Relaxed structures: CoFe

Films of CoFe with (11-20) faces were cut to different thicknesses. Each has the bulk's composition, and bare surfaces. The in-plane lattice was held at the bulk's, and all atoms relaxed.

CoFe (P-6m2), spin-polarized, relaxed in PBEsol (VASP):
{"group": "P-6m2", "cell": {"a": 2.422, "c": 3.867}, "sites": [["Co", "1e", "2/3", "1/3", 0], ["Fe", "1b", 0, 0, 0.5]]}

The (11-20) surface of CoFe (P-6m2), 3.6 Å film, spin-polarized, relaxed in PBEsol (VASP):
6
Lattice="3.8669 0 0 0 4.1952 0 0 0 15.4221" pbc="T T F"
Fe 1.933 0.641 6.451
Co 0 2.162 6.49
Co 0 0.11 7.711
Fe 1.933 2.673 7.711
Co 0 2.162 8.932
Fe 1.933 0.641 8.971

The (11-20) surface of CoFe (P-6m2), 4.8 Å film, spin-polarized, relaxed in PBEsol (VASP):
8
Lattice="3.8669 0 0 0 4.1952 0 0 0 16.6332" pbc="T T F"
Fe 1.933 0.35 6.307
Co 0 2.447 6.397
Co 0 0.35 7.57
Fe 1.933 2.447 7.606
Fe 1.933 0.35 9.027
Co 0 2.447 9.064
Co 0 0.349 10.236
Fe 1.933 2.447 10.326

The (11-20) surface of CoFe (P-6m2), 6.1 Å film, spin-polarized, relaxed in PBEsol (VASP):
10
Lattice="3.8669 0 0 0 4.1952 0 0 0 17.8442" pbc="T T F"
Fe 1.933 0.363 6.223
Co 0 2.432 6.303
Co 0 0.342 7.515
Fe 1.933 2.454 7.536
Fe 1.933 0.356 8.922
Co 0 2.445 8.922
Co 0 0.342 10.329
Fe 1.933 2.454 10.308
Co 0 2.432 11.541
Fe 1.933 0.363 11.621

The (11-20) surface of CoFe (P-6m2), 7.3 Å film, spin-polarized, relaxed in PBEsol (VASP):
12
Lattice="3.8669 0 0 0 4.1952 0 0 0 19.0553" pbc="T T F"
Fe 1.933 0.35 6.138
Co 0 2.447 6.231
Co 0 0.35 7.423
Fe 1.933 2.447 7.449
Fe 1.933 0.35 8.846
Co 0 2.447 8.869
Co 0 0.35 10.187
Fe 1.933 2.447 10.209
Fe 1.933 0.35 11.607
Co 0 2.447 11.632
Co 0 0.35 12.825
Fe 1.933 2.447 12.917
